Magnetic moments of Ba3Mn4Pt4 (Cmcm)

The starting structure is that of Ba3Pt4Al4 (Cmcm), with Al replaced by Mn.

VASP relaxed the atoms and the lattice in PBE, with PBE PAW potentials (Mn_pv, Ba_sv_GW, Pt), a 520 eV cutoff, Gaussian smearing of 0.1 eV and 4×4×2 k-points along the computed cell's own vectors. The spins are collinear and spin–orbit coupling is left out, so no moment has an orbital part. An atom's moment is the part within a sphere round it, so the atoms' moments needn't add up to the cell's. In a test, such moments on V to Ni lay typically 0.2 to 0.4 μB from measured ordered moments. In a test, a search of spin orders like the one below ended with antiparallel spins for three in four known antiferromagnets, and with parallel ones for seven in eight ferromagnets.

Computing times, on virtual CPUs of a shared Intel Xeon server
Method | k-points | Work | Runs | Total CPU time
PBE (VASP) | 4×4×2 | 1 cell of 22 atoms, relaxed | 9 | 18 h
A total includes any relaxation, mostly from another method's geometry, and further runs for band edges, spin states, other properties or references, whose cells and meshes can differ.

The PBE formation energy is against the pure elements, each relaxed by the same method, and has no fitted corrections. In a test on known compounds, such values lay typically 0.05 eV per atom from measured enthalpies, and over 0.18 in one case of ten. It doesn't show whether the crystal is stable against other compounds.

Net spin moment of the 22-atom cell: PBE gives 0.00 μB
Formation energy: PBE gives −0.319 eV/atom
Volume: PBE gives 24.17 Å³ per atom

In PBE the state given has antiparallel spins that cancel, and no gap or one of under 0.1 eV. Its spins started with sizes of 4 μB on Mn. The crystal was first relaxed from a start with parallel spins, and two other patterns of signs were then tried at that geometry. The lower lay 26 meV per atom of Mn below the first state, so it was relaxed in its turn and is the one given. The first had parallel spins, with a net moment of 33.52 μB for this cell. An order that wasn't tried may lie lower. The relaxation kept the symmetry of the atoms and their starting spins. Any distortions of under 0.02 Å were then averaged out.

The crystal is orthorhombic (Cmcm). Its 22-atom cell in POSCAR format:
Ba3Mn4Pt4
1.0
5.5857 -4.0892 0
5.5857 4.0892 0
0 0 11.6419
Mn Ba Pt
8 6 8
Direct
0.2 0.5497 0.25
0.5497 0.2 0.75
0.8 0.4503 0.75
0.4503 0.8 0.25
0.5721 0.4279 0.3757
0.4279 0.5721 0.6243
0.5721 0.4279 0.1243
0.4279 0.5721 0.8757
0.2233 0.2233 0.5
0.2233 0.2233 0
0.7767 0.7767 0.5
0.7767 0.7767 0
0.9433 0.0567 0.25
0.0567 0.9433 0.75
0.8243 0.5546 0.25
0.5546 0.8243 0.75
0.1757 0.4454 0.75
0.4454 0.1757 0.25
0.7329 0.2671 0.9357
0.2671 0.7329 0.0643
0.7329 0.2671 0.5643
0.2671 0.7329 0.4357

Spin moments in μB, in the same order of atoms:
PBE: 3.69 −3.69 −3.69 3.69 3.74 −3.74 3.74 −3.74 0.00 0.00 0.00 0.00 −0.01 0.01 0.22 −0.22 −0.22 0.22 −0.16 0.16 −0.16 0.16